Crystal record: Sm2Fe15Al2 (R-3m)

The starting structure is Materials Project mp-1188423.

VASP relaxed the atoms and the lattice in PBE, with PBE PAW potentials (Al, Fe_pv, Sm_3), a 520 eV cutoff, Gaussian smearing of 0.1 eV and 4×4×4 k-points along the computed cell's own vectors. The spins are collinear and spin–orbit coupling is left out, so no moment has an orbital part. An atom's moment is the part within a sphere round it, so the atoms' moments needn't add up to the cell's. In a test, such moments on V to Ni lay typically 0.2 to 0.4 μB from measured ordered moments.

Computing times, on virtual CPUs of a shared server
Method | k-points | Work | Runs | Total CPU time
PBE (VASP) | 4×4×4 | 1 cell of 19 atoms, relaxed | 3 | 67 min
A total includes any relaxation, mostly from another method's geometry, and further runs for band edges, spin states, other properties or references, whose cells and meshes can differ.

The 4f electrons of Sm are frozen in the core, as in Sm³⁺, so no computed moment includes theirs. By Hund's rules the free ion has 0.71 μB, from spin and orbit together, and a crystal's field can lower that. The PBE formation energy is against the pure elements, each relaxed by the same method, and has no fitted corrections. In a test on known compounds, such values lay typically 0.05 eV per atom from measured enthalpies, and over 0.18 in one case of ten. It doesn't show whether the crystal is stable against other compounds.

Net spin moment of the 19-atom cell, without the 4f electrons of Sm: PBE gives 27.91 μB
Formation energy: PBE gives −0.061 eV/atom
Volume: PBE gives 13.53 Å³ per atom

In PBE the state given has parallel spins, and no gap or one of under 0.1 eV. Its spins started with sizes of 3 μB on Fe. The crystal was relaxed from a start with parallel spins. No other order was tried, so the true one is left open. The relaxation kept the symmetry of the atoms and their starting spins. Any distortions of under 0.02 Å were then averaged out.

The crystal is trigonal, R-3m (No. 166, hexagonal axes), with a = 8.407 Å, c = 12.600 Å. These and the sites are of the conventional cell, and the computed one has 19 atoms.

Element | Site | Position | Spin moment in PBE, without the 4f electrons of Sm (μB)
Al | 6c | 0, 0, 0.1015 | −0.07
Fe | 9d | 0, 1/2, 1/2 | 1.67
Fe | 18f | 0, 0.2937, 0 | 2.18
Fe | 18h | 0.5003, 0.0006, 0.1594 | 1.93
Sm | 6c | 0, 0, 0.3469 | −0.27